Relaxed structures: Nb4Pt

Films of Nb4Pt with (100) faces were cut to different thicknesses. Each has the bulk's composition, and bare surfaces. Indices refer to the conventional cell of the ordered crystal (C2/m). On the cubic axes of the simpler crystal in which Nb and Pt aren't told apart, (100) is of the type {211}. The in-plane lattice was held at the bulk's, and all atoms relaxed.

Nb4Pt (C2/m), relaxed in PBEsol (Quantum ESPRESSO):
{"group": "C2/m", "cell": {"a": 13.338, "b": 4.599, "c": 2.753, "beta": 96.85}, "sites": [["Nb", "4i", 0.0977, 0.5, 0.4292], ["Nb", "4i", 0.2032, 0, 0.8134], ["Pt", "2a", 0, 0, 0]]}

The (100) surface of Nb4Pt (C2/m), 6.6 Å film, relaxed in r2SCAN (VASP):
5
Lattice="4.6516 0 0 0 2.7758 0 0 0 18.3802" pbc="T T F"
Nb 2.326 2.283 6.541
Nb 0 0.956 7.843
Pt 2.326 1.979 9.19
Nb 0 0.226 10.537
Nb 2.326 1.675 11.839

The (100) surface of Nb4Pt (C2/m), 6.6 Å film, relaxed in PBEsol (Quantum ESPRESSO):
5
Lattice="4.5985 0 0 0 2.7534 0 0 0 18.3802" pbc="T T F"
Nb 2.299 2.243 6.555
Nb 0 0.935 7.848
Pt 2.299 1.963 9.19
Nb 0 0.237 10.532
Nb 2.299 1.682 11.825

The (100) surface of Nb4Pt (C2/m), 13.2 Å film, relaxed in r2SCAN (VASP):
10
Lattice="4.6516 0 0 0 2.7758 0 0 0 24.9993" pbc="T T F"
Nb 2.326 2.335 6.588
Nb 0 0.938 7.758
Pt 2.326 2.128 9.225
Nb 0 0.209 10.438
Nb 2.326 1.128 11.889
Nb 0 2.032 13.11
Nb 2.326 0.175 14.561
Pt 0 1.032 15.775
Nb 2.326 2.222 17.241
Nb 0 0.825 18.412

The (100) surface of Nb4Pt (C2/m), 13.2 Å film, relaxed in PBEsol (Quantum ESPRESSO):
10
Lattice="4.5985 0 0 0 2.7534 0 0 0 24.9993" pbc="T T F"
Nb 2.299 2.276 6.615
Nb 0 0.92 7.792
Pt 2.299 2.11 9.246
Nb 0 0.215 10.455
Nb 2.299 1.123 11.888
Nb 0 2.011 13.111
Nb 2.299 0.166 14.544
Pt 0 1.024 15.753
Nb 2.299 2.214 17.207
Nb 0 0.858 18.385

The (100) surface of Nb4Pt (C2/m), 19.9 Å film, relaxed in r2SCAN (VASP):
15
Lattice="4.6516 0 0 0 2.7758 0 0 0 31.6185" pbc="T T F"
Nb 2.326 2.373 6.592
Nb 0 0.954 7.735
Pt 2.326 2.146 9.215
Nb 0 0.23 10.416
Nb 2.326 1.154 11.887
Nb 0 2.048 13.112
Nb 2.326 0.165 14.507
Pt 0 1.181 15.809
Nb 2.326 2.198 17.112
Nb 0 0.314 18.506
Nb 2.326 1.209 19.732
Nb 0 2.132 21.203
Pt 2.326 0.217 22.404
Nb 0 1.409 23.883
Nb 2.326 2.765 25.027

The (100) surface of Nb4Pt (C2/m), 19.9 Å film, relaxed in PBEsol (Quantum ESPRESSO):
15
Lattice="4.5985 0 0 0 2.7534 0 0 0 31.6185" pbc="T T F"
Nb 2.299 2.319 6.629
Nb 0 0.939 7.784
Pt 2.299 2.132 9.249
Nb 0 0.238 10.447
Nb 2.299 1.147 11.9
Nb 0 2.028 13.127
Nb 2.299 0.157 14.513
Pt 0 1.172 15.809
Nb 2.299 2.186 17.106
Nb 0 0.316 18.492
Nb 2.299 1.197 19.719
Nb 0 2.105 21.171
Pt 2.299 0.212 22.369
Nb 0 1.405 23.835
Nb 2.299 0.024 24.99
